Relaxed structures: CdHgS2

Biaxial strain was applied to CdHgS2 in the (0001) plane. Positive strain is tensile. Indices refer to the conventional cell of the ordered crystal (R3m). On the cubic axes of the simpler crystal in which Cd and Hg aren't told apart, (0001) is of the type {111}. The atoms and the rest of the lattice relaxed, so that the only stress is the imposed one.

CdHgS2 (R3m), -2.4% biaxial strain in the (0001) plane, relaxed in r2SCAN (VASP):
{"group": "R3m", "cell": {"a": 4.084, "c": 20.903}, "sites": [["Cd", "3a", 0, 0, 0.9989], ["Hg", "3a", 0, 0, 0.4975], ["S", "3a", 0, 0, 0.376], ["S", "3a", 0, 0, 0.8777]]}

CdHgS2 (R3m), -2.4% biaxial strain in the (0001) plane, relaxed in PBE (VASP):
{"group": "R3m", "cell": {"a": 4.121, "c": 21.059}, "sites": [["Cd", "3a", 0, 0, 0.9991], ["Hg", "3a", 0, 0, 0.4978], ["S", "3a", 0, 0, 0.3757], ["S", "3a", 0, 0, 0.8775]]}

CdHgS2 (R3m), -1.2% biaxial strain in the (0001) plane, relaxed in r2SCAN (VASP):
{"group": "R3m", "cell": {"a": 4.134, "c": 20.665}, "sites": [["Cd", "3a", 0, 0, 0.0002], ["Hg", "3a", 0, 0, 0.5014], ["S", "3a", 0, 0, 0.1233], ["S", "3a", 0, 0, 0.6251]]}

CdHgS2 (R3m), -1.2% biaxial strain in the (0001) plane, relaxed in PBE (VASP):
{"group": "R3m", "cell": {"a": 4.172, "c": 20.843}, "sites": [["Cd", "3a", 0, 0, 0.9998], ["Hg", "3a", 0, 0, 0.4988], ["S", "3a", 0, 0, 0.3748], ["S", "3a", 0, 0, 0.8766]]}

CdHgS2 (R3m), +1.2% biaxial strain in the (0001) plane, relaxed in r2SCAN (VASP):
{"group": "R3m", "cell": {"a": 4.234, "c": 20.199}, "sites": [["Cd", "3a", 0, 0, 0.9985], ["Hg", "3a", 0, 0, 0.4992], ["S", "3a", 0, 0, 0.1252], ["S", "3a", 0, 0, 0.627]]}

CdHgS2 (R3m), +1.2% biaxial strain in the (0001) plane, relaxed in PBE (VASP):
{"group": "R3m", "cell": {"a": 4.273, "c": 20.428}, "sites": [["Cd", "3a", 0, 0, 0.9987], ["Hg", "3a", 0, 0, 0.4994], ["S", "3a", 0, 0, 0.125], ["S", "3a", 0, 0, 0.6269]]}

CdHgS2 (R3m), +2.4% biaxial strain in the (0001) plane, relaxed in r2SCAN (VASP):
{"group": "R3m", "cell": {"a": 4.284, "c": 19.976}, "sites": [["Cd", "3a", 0, 0, 0.0023], ["Hg", "3a", 0, 0, 0.5017], ["S", "3a", 0, 0, 0.3721], ["S", "3a", 0, 0, 0.8739]]}

CdHgS2 (R3m), +2.4% biaxial strain in the (0001) plane, relaxed in PBE (VASP):
{"group": "R3m", "cell": {"a": 4.324, "c": 20.231}, "sites": [["Cd", "3a", 0, 0, 0.002], ["Hg", "3a", 0, 0, 0.5013], ["S", "3a", 0, 0, 0.3724], ["S", "3a", 0, 0, 0.8743]]}

CdHgS2 (R3m), +2.4% biaxial strain in the (0001) plane, other dimensions held, relaxed in r2SCAN (VASP):
{"group": "R3m", "cell": {"a": 4.284, "c": 20.433}, "sites": [["Cd", "3a", 0, 0, 0.0014], ["Hg", "3a", 0, 0, 0.5007], ["S", "3a", 0, 0, 0.3731], ["S", "3a", 0, 0, 0.8749]]}

CdHgS2 (R3m), +2.4% biaxial strain in the (0001) plane, other dimensions held, relaxed in PBE (VASP):
{"group": "R3m", "cell": {"a": 4.324, "c": 20.633}, "sites": [["Cd", "3a", 0, 0, 0.0012], ["Hg", "3a", 0, 0, 0.5005], ["S", "3a", 0, 0, 0.3732], ["S", "3a", 0, 0, 0.8751]]}
